Relaxed structures: Co3Ni3Cu4

The amount of Zn in Co3Ni3Cu4 was varied, by putting it in place of one Ni atom (next to 6 Co and 6 Ni) in cells of 30 and 20 atoms. In each cell the atoms and the lattice relaxed.

Co3Ni3Cu4 (P3m1), spin-polarized, relaxed in PBEsol:
{"group": "P3m1", "cell": {"a": 2.471, "c": 20.318}, "sites": [["Co", "1a", 0, 0, 0.4527], ["Co", "1a", 0, 0, 0.6493], ["Co", "1b", "1/3", "2/3", 0.744], ["Cu", "1a", 0, 0, 0.048], ["Cu", "1a", 0, 0, 0.2543], ["Cu", "1a", 0, 0, 0.8467], ["Cu", "1b", "1/3", "2/3", 0.151], ["Ni", "1b", "1/3", "2/3", 0.3558], ["Ni", "1b", "1/3", "2/3", 0.5506], ["Ni", "1b", "1/3", "2/3", 0.9475]]}

Co3Ni3Cu4 (P3m1), spin-polarized, relaxed in r2SCAN+rVV10:
{"group": "P3m1", "cell": {"a": 2.472, "c": 20.389}, "sites": [["Co", "1a", 0, 0, 0.4518], ["Co", "1a", 0, 0, 0.6497], ["Co", "1b", "1/3", "2/3", 0.7448], ["Cu", "1a", 0, 0, 0.0484], ["Cu", "1a", 0, 0, 0.2534], ["Cu", "1a", 0, 0, 0.8479], ["Cu", "1b", "1/3", "2/3", 0.1508], ["Ni", "1b", "1/3", "2/3", 0.3548], ["Ni", "1b", "1/3", "2/3", 0.5503], ["Ni", "1b", "1/3", "2/3", 0.9482]]}

Co3Ni3Cu4 (P3m1), spin-polarized, relaxed in HSE06:
{"group": "P3m1", "cell": {"a": 2.533, "c": 20.956}, "sites": [["Co", "1a", 0, 0, 0.4517], ["Co", "1a", 0, 0, 0.6497], ["Co", "1b", "1/3", "2/3", 0.744], ["Cu", "1a", 0, 0, 0.0499], ["Cu", "1a", 0, 0, 0.2524], ["Cu", "1a", 0, 0, 0.8473], ["Cu", "1b", "1/3", "2/3", 0.1513], ["Ni", "1b", "1/3", "2/3", 0.3532], ["Ni", "1b", "1/3", "2/3", 0.5522], ["Ni", "1b", "1/3", "2/3", 0.9483]]}

Zn substituting for Ni (next to 6 Co and 6 Ni) in Co3Ni3Cu4 (P3m1), 11.1% Zn, spin-polarized, relaxed in r2SCAN:
{"group": "P31m", "cell": {"a": 4.307, "c": 20.552}, "sites": [["Co", "1a", 0, 0, 0.7458], ["Co", "2b", "1/3", "2/3", 0.7463], ["Co", "3c", 0, 0.3366, 0.6518], ["Co", "3c", 0, 0.3372, 0.4498], ["Cu", "1a", 0, 0, 0.1502], ["Cu", "2b", "1/3", "2/3", 0.1502], ["Cu", "3c", 0, 0.3332, 0.8488], ["Cu", "3c", 0, 0.3333, 0.2523], ["Cu", "3c", 0, 0.3333, 0.0483], ["Ni", "1a", 0, 0, 0.3537], ["Ni", "1a", 0, 0, 0.9486], ["Ni", "2b", "1/3", "2/3", 0.3533], ["Ni", "2b", "1/3", "2/3", 0.5502], ["Ni", "2b", "1/3", "2/3", 0.9486], ["Zn", "1a", 0, 0, 0.5512]]}

Zn substituting for Ni (next to 6 Co and 6 Ni) in Co3Ni3Cu4 (P3m1), 11.1% Zn, spin-polarized, relaxed in PBEsol:
{"group": "P31m", "cell": {"a": 4.285, "c": 20.389}, "sites": [["Co", "1a", 0, 0, 0.2547], ["Co", "2b", "1/3", "2/3", 0.2545], ["Co", "3c", 0, 0.6644, 0.3486], ["Co", "3c", 0, 0.6648, 0.5495], ["Cu", "1a", 0, 0, 0.8495], ["Cu", "2b", "1/3", "2/3", 0.8494], ["Cu", "3c", 0, 0.6666, 0.9519], ["Cu", "3c", 0, 0.6667, 0.1523], ["Cu", "3c", 0, 0.6667, 0.7468], ["Ni", "1a", 0, 0, 0.052], ["Ni", "1a", 0, 0, 0.6455], ["Ni", "2b", "1/3", "2/3", 0.052], ["Ni", "2b", "1/3", "2/3", 0.4494], ["Ni", "2b", "1/3", "2/3", 0.6457], ["Zn", "1a", 0, 0, 0.4492]]}

Zn substituting for Ni (next to 6 Co and 6 Ni) in Co3Ni3Cu4 (P3m1), 11.1% Zn, spin-polarized, relaxed in r2SCAN+rVV10:
{"group": "P31m", "cell": {"a": 4.291, "c": 20.468}, "sites": [["Co", "1a", 0, 0, 0.746], ["Co", "2b", "1/3", "2/3", 0.7464], ["Co", "3c", 0, 0.3364, 0.6518], ["Co", "3c", 0, 0.3368, 0.4498], ["Cu", "1a", 0, 0, 0.1502], ["Cu", "2b", "1/3", "2/3", 0.1502], ["Cu", "3c", 0, 0.3332, 0.8489], ["Cu", "3c", 0, 0.3333, 0.2522], ["Cu", "3c", 0, 0.3333, 0.0483], ["Ni", "1a", 0, 0, 0.3536], ["Ni", "1a", 0, 0, 0.9487], ["Ni", "2b", "1/3", "2/3", 0.3532], ["Ni", "2b", "1/3", "2/3", 0.5502], ["Ni", "2b", "1/3", "2/3", 0.9487], ["Zn", "1a", 0, 0, 0.5511]]}

Zn substituting for Ni (next to 6 Co and 6 Ni) in Co3Ni3Cu4 (P3m1), 16.7% Zn, spin-polarized, relaxed in r2SCAN:
20
Lattice="2.4918 0 0 -1.2459 2.158 0 0 0 41.1302" pbc="T T T"
Cu 1.246 0.719 0.924
Cu 0 0 3.016
Cu 1.246 0.719 5.112
Ni 0 0 7.185
Co 1.246 0.719 9.156
Zn 0 0 11.321
Co 1.246 0.719 13.489
Co 0 0 15.427
Cu 1.246 0.719 17.535
Ni 0 0 19.585
Cu 1.246 0.719 21.63
Cu 0 0 23.724
Cu 1.246 0.719 25.82
Ni 0 0 27.893
Co 1.246 0.719 29.872
Ni 0 0 31.882
Co 1.246 0.719 33.912
Co 0 0 35.851
Cu 1.246 0.719 37.959
Ni 0 0 40.008

Zn substituting for Ni (next to 6 Co and 6 Ni) in Co3Ni3Cu4 (P3m1), 16.7% Zn, spin-polarized, relaxed in PBEsol:
20
Lattice="2.4818 0 0 -1.2409 2.1493 0 0 0 40.7506" pbc="T T T"
Cu 1.241 0.716 0.919
Cu 0 0 3.006
Cu 1.241 0.716 5.098
Ni 0 0 7.152
Co 1.241 0.716 9.096
Zn 0 0 11.215
Co 1.241 0.716 13.352
Co 0 0 15.256
Cu 1.241 0.716 17.336
Ni 0 0 19.378
Cu 1.241 0.716 21.413
Cu 0 0 23.501
Cu 1.241 0.716 25.592
Ni 0 0 27.649
Co 1.241 0.716 29.611
Ni 0 0 31.595
Co 1.241 0.716 33.594
Co 0 0 35.513
Cu 1.241 0.716 37.594
Ni 0 0 39.634

Zn substituting for Ni (next to 6 Co and 6 Ni) in Co3Ni3Cu4 (P3m1), 16.7% Zn, spin-polarized, relaxed in r2SCAN+rVV10:
20
Lattice="2.4826 0 0 -1.2413 2.15 0 0 0 40.9585" pbc="T T T"
Cu 1.241 0.717 0.923
Cu 0 0 3.005
Cu 1.241 0.717 5.09
Ni 0 0 7.154
Co 1.241 0.717 9.119
Zn 0 0 11.273
Co 1.241 0.717 13.43
Co 0 0 15.364
Cu 1.241 0.717 17.461
Ni 0 0 19.503
Cu 1.241 0.717 21.54
Cu 0 0 23.623
Cu 1.241 0.717 25.709
Ni 0 0 27.772
Co 1.241 0.717 29.746
Ni 0 0 31.748
Co 1.241 0.717 33.771
Co 0 0 35.706
Cu 1.241 0.717 37.803
Ni 0 0 39.844

Zn substituting for Ni (next to 6 Co and 6 Ni) in Co3Ni3Cu4 (P3m1), 16.7% Zn, spin-polarized, relaxed in HSE06:
20
Lattice="2.5337 0 0 -1.2669 2.1943 0 0 0 42.3558" pbc="T T T"
Cu 1.267 0.731 0.979
Cu 0 0 3.106
Cu 1.267 0.731 5.234
Ni 0 0 7.355
Co 1.267 0.731 9.412
Zn 0 0 11.63
Co 1.267 0.731 13.831
Co 0 0 15.893
Cu 1.267 0.731 18.068
Ni 0 0 20.207
Cu 1.267 0.731 22.332
Cu 0 0 24.463
Cu 1.267 0.731 26.584
Ni 0 0 28.7
Co 1.267 0.731 30.769
Ni 0 0 32.879
Co 1.267 0.731 34.928
Co 0 0 36.909
Cu 1.267 0.731 39.08
Ni 0 0 41.2
